Relaxed structures: KLaTi2O6

In KLaTi2O6, one K atom in 4 was replaced by Ca, Sr or Ba. All runs used one cell of 40 atoms, in which the atoms and the lattice relaxed.

Ca substituting for K in KLaTi2O6 (P4/mmm), 1 in 4, relaxed in LDA (VASP):
{"group": "I4/mmm", "cell": {"a": 7.702, "c": 15.458}, "sites": [["Ca", "2b", 0, 0, 0.5], ["K", "2a", 0, 0, 0], ["K", "4c", 0, 0.5, 0], ["La", "4d", 0, 0.5, 0.25], ["La", "4e", 0, 0, 0.2493], ["O", "8f", 0.25, 0.25, 0.25], ["O", "8h", 0.2328, 0.2328, 0.5], ["O", "16n", 0, 0.2454, 0.3644], ["O", "16n", 0, 0.2515, 0.1325], ["Ti", "16m", 0.2495, 0.2495, 0.3776]]}

Sr substituting for K in KLaTi2O6 (P4/mmm), 1 in 4, relaxed in LDA (VASP):
{"group": "I4/mmm", "cell": {"a": 7.721, "c": 15.466}, "sites": [["K", "2a", 0, 0, 0], ["K", "4c", 0, 0.5, 0], ["La", "4d", 0, 0.5, 0.25], ["La", "4e", 0, 0, 0.2498], ["O", "8f", 0.25, 0.25, 0.25], ["O", "8h", 0.2418, 0.2418, 0.5], ["O", "16n", 0, 0.2458, 0.3657], ["O", "16n", 0, 0.2512, 0.1343], ["Sr", "2b", 0, 0, 0.5], ["Ti", "16m", 0.2494, 0.2494, 0.1227]]}

Ba substituting for K in KLaTi2O6 (P4/mmm), 1 in 4, relaxed in LDA (VASP):
{"group": "I4/mmm", "cell": {"a": 7.748, "c": 15.492}, "sites": [["Ba", "2b", 0, 0, 0.5], ["K", "2a", 0, 0, 0], ["K", "4c", 0, 0.5, 0], ["La", "4d", 0, 0.5, 0.25], ["La", "4e", 0, 0, 0.2501], ["O", "8f", 0.25, 0.25, 0.25], ["O", "8h", 0.2494, 0.2494, 0.5], ["O", "16n", 0, 0.2484, 0.3655], ["O", "16n", 0, 0.2501, 0.1358], ["Ti", "16m", 0.2479, 0.2479, 0.1232]]}
